Relaxed structures: CaLaAuZn

In CaLaAuZn, one Au atom in 8 was replaced by Ni, Cu or Ag. All runs used one cell of 32 atoms, in which the atoms and the lattice relaxed.

CaLaAuZn (F-43m), relaxed in HSE06:
{"group": "F-43m", "cell": {"a": 7.444}, "sites": [["Au", "4d", 0.25, 0.25, 0.75], ["Ca", "4a", 0, 0, 0], ["La", "4b", 0, 0, 0.5], ["Zn", "4c", 0.25, 0.25, 0.25]]}

CaLaAuZn (F-43m), relaxed in HISS:
{"group": "F-43m", "cell": {"a": 7.456}, "sites": [["Au", "4d", 0.25, 0.25, 0.75], ["Ca", "4a", 0, 0, 0], ["La", "4b", 0, 0, 0.5], ["Zn", "4c", 0.25, 0.25, 0.25]]}

Ni substituting for Au in CaLaAuZn (F-43m), 1 in 8, relaxed in r2SCAN:
{"group": "F-43m", "cell": {"a": 14.734}, "sites": [["Au", "4c", 0.25, 0.25, 0.25], ["Au", "24f", 0, 0, 0.2496], ["Ca", "16e", 0.1238, 0.1238, 0.1238], ["Ca", "16e", 0.1258, 0.1258, 0.6258], ["La", "16e", 0.1252, 0.1252, 0.3748], ["La", "16e", 0.1286, 0.1286, 0.8714], ["Ni", "4d", 0.25, 0.25, 0.75], ["Zn", "4a", 0, 0, 0], ["Zn", "4b", 0, 0, 0.5], ["Zn", "24g", 0.0004, 0.25, 0.75]]}

Ni substituting for Au in CaLaAuZn (F-43m), 1 in 8, relaxed in PBEsol:
{"group": "F-43m", "cell": {"a": 14.547}, "sites": [["Au", "4c", 0.25, 0.25, 0.25], ["Au", "24f", 0, 0, 0.2494], ["Ca", "16e", 0.1239, 0.1239, 0.1239], ["Ca", "16e", 0.1261, 0.1261, 0.6261], ["La", "16e", 0.1251, 0.1251, 0.3749], ["La", "16e", 0.1287, 0.1287, 0.8713], ["Ni", "4d", 0.25, 0.25, 0.75], ["Zn", "4a", 0, 0, 0], ["Zn", "4b", 0, 0, 0.5], ["Zn", "24g", 0.0004, 0.25, 0.25]]}

Ni substituting for Au in CaLaAuZn (F-43m), 1 in 8, relaxed in HSE06:
{"group": "F-43m", "cell": {"a": 14.833}, "sites": [["Au", "4c", 0.25, 0.25, 0.25], ["Au", "24f", 0, 0, 0.2496], ["Ca", "16e", 0.1241, 0.1241, 0.1241], ["Ca", "16e", 0.1262, 0.1262, 0.6262], ["La", "16e", 0.1251, 0.1251, 0.3749], ["La", "16e", 0.1279, 0.1279, 0.8721], ["Ni", "4d", 0.25, 0.25, 0.75], ["Zn", "4a", 0, 0, 0], ["Zn", "4b", 0, 0, 0.5], ["Zn", "24g", 0.0002, 0.25, 0.25]]}

Cu substituting for Au in CaLaAuZn (F-43m), 1 in 8, relaxed in r2SCAN:
{"group": "F-43m", "cell": {"a": 14.764}, "sites": [["Au", "4c", 0.25, 0.25, 0.25], ["Au", "24f", 0, 0, 0.2497], ["Ca", "16e", 0.1248, 0.1248, 0.1248], ["Ca", "16e", 0.125, 0.125, 0.625], ["Cu", "4d", 0.25, 0.25, 0.75], ["La", "16e", 0.1252, 0.1252, 0.3748], ["La", "16e", 0.1261, 0.1261, 0.8739], ["Zn", "4a", 0, 0, 0], ["Zn", "4b", 0, 0, 0.5], ["Zn", "24g", 0.0017, 0.25, 0.75]]}

Cu substituting for Au in CaLaAuZn (F-43m), 1 in 8, relaxed in PBEsol:
{"group": "F-43m", "cell": {"a": 14.576}, "sites": [["Au", "4c", 0.25, 0.25, 0.25], ["Au", "24f", 0, 0, 0.2496], ["Ca", "16e", 0.1248, 0.1248, 0.1248], ["Ca", "16e", 0.1253, 0.1253, 0.6253], ["Cu", "4d", 0.25, 0.25, 0.75], ["La", "16e", 0.1251, 0.1251, 0.3749], ["La", "16e", 0.1261, 0.1261, 0.8739], ["Zn", "4a", 0, 0, 0], ["Zn", "4b", 0, 0, 0.5], ["Zn", "24g", 0.0012, 0.25, 0.75]]}

Cu substituting for Au in CaLaAuZn (F-43m), 1 in 8, relaxed in HSE06:
{"group": "F-43m", "cell": {"a": 14.874}, "sites": [["Au", "4c", 0.25, 0.25, 0.25], ["Au", "24f", 0, 0, 0.2497], ["Ca", "16e", 0.125, 0.125, 0.625], ["Ca", "16e", 0.1251, 0.1251, 0.1251], ["Cu", "4d", 0.25, 0.25, 0.75], ["La", "16e", 0.125, 0.125, 0.375], ["La", "16e", 0.1253, 0.1253, 0.8748], ["Zn", "4a", 0, 0, 0], ["Zn", "4b", 0, 0, 0.5], ["Zn", "24g", 0.0015, 0.25, 0.75]]}

Ag substituting for Au in CaLaAuZn (F-43m), 1 in 8, relaxed in r2SCAN:
{"group": "F-43m", "cell": {"a": 14.804}, "sites": [["Ag", "4d", 0.25, 0.25, 0.75], ["Au", "4c", 0.25, 0.25, 0.25], ["Au", "24f", 0, 0, 0.2502], ["Ca", "16e", 0.1239, 0.1239, 0.6239], ["Ca", "16e", 0.1256, 0.1256, 0.1256], ["La", "16e", 0.1234, 0.1234, 0.8767], ["La", "16e", 0.1252, 0.1252, 0.3748], ["Zn", "4a", 0, 0, 0], ["Zn", "4b", 0, 0, 0.5], ["Zn", "24g", 0.0027, 0.25, 0.75]]}

Ag substituting for Au in CaLaAuZn (F-43m), 1 in 8, relaxed in PBEsol:
{"group": "F-43m", "cell": {"a": 14.616}, "sites": [["Ag", "4d", 0.25, 0.25, 0.75], ["Au", "4c", 0.25, 0.25, 0.25], ["Au", "24f", 0, 0, 0.2501], ["Ca", "16e", 0.1241, 0.1241, 0.6241], ["Ca", "16e", 0.1256, 0.1256, 0.1256], ["La", "16e", 0.1235, 0.1235, 0.8765], ["La", "16e", 0.1252, 0.1252, 0.3748], ["Zn", "4a", 0, 0, 0], ["Zn", "4b", 0, 0, 0.5], ["Zn", "24g", 0.0023, 0.25, 0.75]]}

Ag substituting for Au in CaLaAuZn (F-43m), 1 in 8, relaxed in HSE06:
{"group": "F-43m", "cell": {"a": 14.909}, "sites": [["Ag", "4d", 0.25, 0.25, 0.75], ["Au", "4c", 0.25, 0.25, 0.25], ["Au", "24f", 0, 0, 0.2502], ["Ca", "16e", 0.124, 0.124, 0.624], ["Ca", "16e", 0.1257, 0.1257, 0.1257], ["La", "16e", 0.1231, 0.1231, 0.8769], ["La", "16e", 0.1251, 0.1251, 0.3749], ["Zn", "4a", 0, 0, 0], ["Zn", "4b", 0, 0, 0.5], ["Zn", "24g", 0.0024, 0.25, 0.75]]}

Ag substituting for Au in CaLaAuZn (F-43m), 1 in 8, relaxed in HISS:
{"group": "F-43m", "cell": {"a": 14.935}, "sites": [["Ag", "4d", 0.25, 0.25, 0.75], ["Au", "4c", 0.25, 0.25, 0.25], ["Au", "24f", 0, 0, 0.2503], ["Ca", "16e", 0.124, 0.124, 0.624], ["Ca", "16e", 0.1257, 0.1257, 0.1257], ["La", "16e", 0.1231, 0.1231, 0.8769], ["La", "16e", 0.1251, 0.1251, 0.3749], ["Zn", "4a", 0, 0, 0], ["Zn", "4b", 0, 0, 0.5], ["Zn", "24g", 0.0024, 0.25, 0.75]]}
